Relaxed structures: RuIr

Films of RuIr with (11-20) faces were cut to different thicknesses. Each has the bulk's composition, and bare surfaces. Indices refer to the conventional cell of the ordered crystal (R-3m). On the cubic axes of the simpler crystal in which Ru and Ir aren't told apart, (11-20) is of the type {110}. The in-plane lattice was held at the bulk's, and all atoms relaxed.

The (11-20) surface of RuIr (R-3m), 4.0 Å film, relaxed in PBEsol (VASP):
6
Lattice="4.6574 0 0 -1.5473 4.3847 0 0 0 15.6845" pbc="T T F"
Ru 2.329 0 6.624
Ir -0.774 2.192 6.604
Ir 0 0 7.842
Ru 1.555 2.192 7.842
Ru 2.329 0 9.06
Ir -0.774 2.192 9.081

The (11-20) surface of RuIr (R-3m), 5.4 Å film, relaxed in PBEsol (VASP):
8
Lattice="4.6574 0 0 -1.5473 4.3847 0 0 0 17.0268" pbc="T T F"
Ru 2.329 0 6.687
Ir -0.774 2.192 6.672
Ir 0 0 7.671
Ru 1.555 2.192 7.752
Ru 2.329 0 9.275
Ir -0.774 2.192 9.356
Ru 1.555 2.192 10.34
Ir 0 0 10.355

The (11-20) surface of RuIr (R-3m), 6.7 Å film, relaxed in PBEsol (VASP):
10
Lattice="4.6574 0 0 -1.5473 4.3847 0 0 0 18.369" pbc="T T F"
Ru 2.329 0 6.632
Ir -0.774 2.192 6.629
Ir 0 0 7.768
Ru 1.555 2.192 7.796
Ru 2.329 0 9.185
Ir -0.774 2.192 9.185
Ir 0 0 10.601
Ru 1.555 2.192 10.573
Ru 2.329 0 11.737
Ir -0.774 2.192 11.74

The (11-20) surface of RuIr (R-3m), 8.1 Å film, relaxed in PBEsol (VASP):
12
Lattice="4.6574 0 0 -1.5473 4.3847 0 0 0 19.7113" pbc="T T F"
Ir -0.774 2.192 6.616
Ru 2.329 0 6.65
Ir 0 0 7.834
Ru 1.555 2.192 7.803
Ru 2.329 0 9.19
Ir -0.774 2.192 9.179
Ir 0 0 10.532
Ru 1.555 2.192 10.521
Ru 2.329 0 11.909
Ir -0.774 2.192 11.877
Ir 0 0 13.096
Ru 1.555 2.192 13.061
